Relaxed structures: Ti2C

One point defect at a time was put into Ti2C: C vacancy; Ti vacancy; O interstitial. The perfect cell has 24 atoms. Its lattice was held, and the atoms relaxed.

A neutral C vacancy in Ti2C (Fd-3m), 24-atom cell, relaxed in PBE:
{"group": "P2/m", "cell": {"a": 6.106, "b": 6.106, "c": 8.636, "beta": 90.0}, "sites": [["C", "1b", 0, 0.5, 0], ["C", "1c", 0, 0, 0.5], ["C", "1e", 0.5, 0.5, 0], ["C", "4o", 0.2531, 0.2491, 0.2517], ["Ti", "2m", 0.0149, 0, 0.2585], ["Ti", "2m", 0.4919, 0, 0.2579], ["Ti", "2n", 0.0159, 0.5, 0.2445], ["Ti", "2n", 0.4914, 0.5, 0.2466], ["Ti", "4o", 0.2466, 0.2433, 0.4966], ["Ti", "4o", 0.251, 0.2625, 0.0081]]}
